Relaxed structures: Ti3Ru2

One point defect at a time was put into Ti3Ru2: Ru-on-Ti antisite (site 2 of 4); Ti vacancy (site 4 of 4); Ti-on-Ru antisite (site 2 of 2). The perfect cell has 40 atoms. Its lattice was held, and the atoms relaxed.

A neutral Ru-on-Ti antisite (site 2 of 4) in Ti3Ru2 (P4/mmm), 40-atom cell, relaxed in r2SCAN:
{"group": "I4/mmm", "cell": {"a": 6.129, "c": 31.81}, "sites": [["Ru", "2b", 0, 0, 0.5], ["Ru", "4e", 0, 0, 0.1036], ["Ru", "4e", 0, 0, 0.2014], ["Ru", "4e", 0, 0, 0.2988], ["Ru", "4e", 0, 0, 0.3959], ["Ru", "8g", 0, 0.5, 0.1032], ["Ru", "8g", 0, 0.5, 0.2012], ["Ti", "2a", 0, 0, 0], ["Ti", "4c", 0, 0.5, 0], ["Ti", "8f", 0.25, 0.25, 0.25], ["Ti", "16m", 0.2482, 0.2482, 0.4447], ["Ti", "16m", 0.2495, 0.2495, 0.1524]]}

A neutral Ru-on-Ti antisite (site 2 of 4) in Ti3Ru2 (P4/mmm), 40-atom cell, relaxed in PBEsol:
{"group": "I4/mmm", "cell": {"a": 6.085, "c": 31.505}, "sites": [["Ru", "2b", 0, 0, 0.5], ["Ru", "4e", 0, 0, 0.1032], ["Ru", "4e", 0, 0, 0.2012], ["Ru", "4e", 0, 0, 0.299], ["Ru", "4e", 0, 0, 0.3964], ["Ru", "8g", 0, 0.5, 0.1027], ["Ru", "8g", 0, 0.5, 0.2011], ["Ti", "2a", 0, 0, 0], ["Ti", "4c", 0, 0.5, 0], ["Ti", "8f", 0.25, 0.25, 0.25], ["Ti", "16m", 0.248, 0.248, 0.4452], ["Ti", "16m", 0.2495, 0.2495, 0.1521]]}

A neutral Ti vacancy (site 4 of 4) in Ti3Ru2 (P4/mmm), 40-atom cell, relaxed in r2SCAN:
{"group": "I4mm", "cell": {"a": 6.129, "c": 31.81}, "sites": [["Ru", "8c", 0.2485, 0.2485, 0.6456], ["Ru", "8c", 0.2492, 0.2492, 0.0489], ["Ru", "8c", 0.2496, 0.2496, 0.3556], ["Ru", "8c", 0.25, 0.25, 0.9523], ["Ti", "2a", 0, 0, 0.0013], ["Ti", "2a", 0, 0, 0.1004], ["Ti", "2a", 0, 0, 0.3096], ["Ti", "2a", 0, 0, 0.4044], ["Ti", "2a", 0, 0, 0.5013], ["Ti", "2a", 0, 0, 0.5984], ["Ti", "2a", 0, 0, 0.693], ["Ti", "2a", 0, 0, 0.8081], ["Ti", "2a", 0, 0, 0.9038], ["Ti", "4b", 0, 0.5, 0.0006], ["Ti", "4b", 0, 0.5, 0.0969], ["Ti", "4b", 0, 0.5, 0.1898], ["Ti", "4b", 0, 0.5, 0.3066], ["Ti", "4b", 0, 0.5, 0.4039], ["Ti", "8c", 0.2408, 0.2408, 0.7507]]}

A neutral Ti vacancy (site 4 of 4) in Ti3Ru2 (P4/mmm), 40-atom cell, relaxed in PBEsol:
{"group": "I4mm", "cell": {"a": 6.085, "c": 31.505}, "sites": [["Ru", "8c", 0.2488, 0.2488, 0.6464], ["Ru", "8c", 0.2492, 0.2492, 0.0492], ["Ru", "8c", 0.2499, 0.2499, 0.3549], ["Ru", "8c", 0.25, 0.25, 0.4521], ["Ti", "2a", 0, 0, 0.0013], ["Ti", "2a", 0, 0, 0.1006], ["Ti", "2a", 0, 0, 0.309], ["Ti", "2a", 0, 0, 0.4042], ["Ti", "2a", 0, 0, 0.5014], ["Ti", "2a", 0, 0, 0.5987], ["Ti", "2a", 0, 0, 0.6942], ["Ti", "2a", 0, 0, 0.807], ["Ti", "2a", 0, 0, 0.9034], ["Ti", "4b", 0, 0.5, 0.0006], ["Ti", "4b", 0, 0.5, 0.0973], ["Ti", "4b", 0, 0.5, 0.1907], ["Ti", "4b", 0, 0.5, 0.3062], ["Ti", "4b", 0, 0.5, 0.4037], ["Ti", "8c", 0.2442, 0.2442, 0.7503]]}

A neutral Ti-on-Ru antisite (site 2 of 2) in Ti3Ru2 (P4/mmm), 40-atom cell, relaxed in r2SCAN:
{"group": "I4mm", "cell": {"a": 6.129, "c": 31.81}, "sites": [["Ru", "2a", 0, 0, 0.1049], ["Ru", "2a", 0, 0, 0.2016], ["Ru", "2a", 0, 0, 0.2985], ["Ru", "2a", 0, 0, 0.6049], ["Ru", "2a", 0, 0, 0.7016], ["Ru", "2a", 0, 0, 0.7977], ["Ru", "2a", 0, 0, 0.8937], ["Ru", "4b", 0, 0.5, 0.1047], ["Ru", "4b", 0, 0.5, 0.2015], ["Ru", "4b", 0, 0.5, 0.2977], ["Ru", "4b", 0, 0.5, 0.3943], ["Ti", "2a", 0, 0, 0.001], ["Ti", "2a", 0, 0, 0.403], ["Ti", "2a", 0, 0, 0.4973], ["Ti", "4b", 0, 0.5, 0.001], ["Ti", "8c", 0.2411, 0.2411, 0.9426], ["Ti", "8c", 0.2494, 0.2494, 0.8462], ["Ti", "8c", 0.2494, 0.2494, 0.5577], ["Ti", "8c", 0.2499, 0.2499, 0.2496], ["Ti", "8c", 0.2499, 0.2499, 0.1532]]}

A neutral Ti-on-Ru antisite (site 2 of 2) in Ti3Ru2 (P4/mmm), 40-atom cell, relaxed in PBEsol:
{"group": "I4mm", "cell": {"a": 6.085, "c": 31.505}, "sites": [["Ru", "2a", 0, 0, 0.1042], ["Ru", "2a", 0, 0, 0.2014], ["Ru", "2a", 0, 0, 0.2986], ["Ru", "2a", 0, 0, 0.6044], ["Ru", "2a", 0, 0, 0.7015], ["Ru", "2a", 0, 0, 0.798], ["Ru", "2a", 0, 0, 0.8943], ["Ru", "4b", 0, 0.5, 0.1042], ["Ru", "4b", 0, 0.5, 0.2013], ["Ru", "4b", 0, 0.5, 0.2979], ["Ru", "4b", 0, 0.5, 0.3949], ["Ti", "2a", 0, 0, 0.0009], ["Ti", "2a", 0, 0, 0.4027], ["Ti", "2a", 0, 0, 0.4978], ["Ti", "4b", 0, 0.5, 0.0009], ["Ti", "8c", 0.242, 0.242, 0.9432], ["Ti", "8c", 0.2494, 0.2494, 0.557], ["Ti", "8c", 0.2495, 0.2495, 0.8465], ["Ti", "8c", 0.2498, 0.2498, 0.2497], ["Ti", "8c", 0.25, 0.25, 0.153]]}
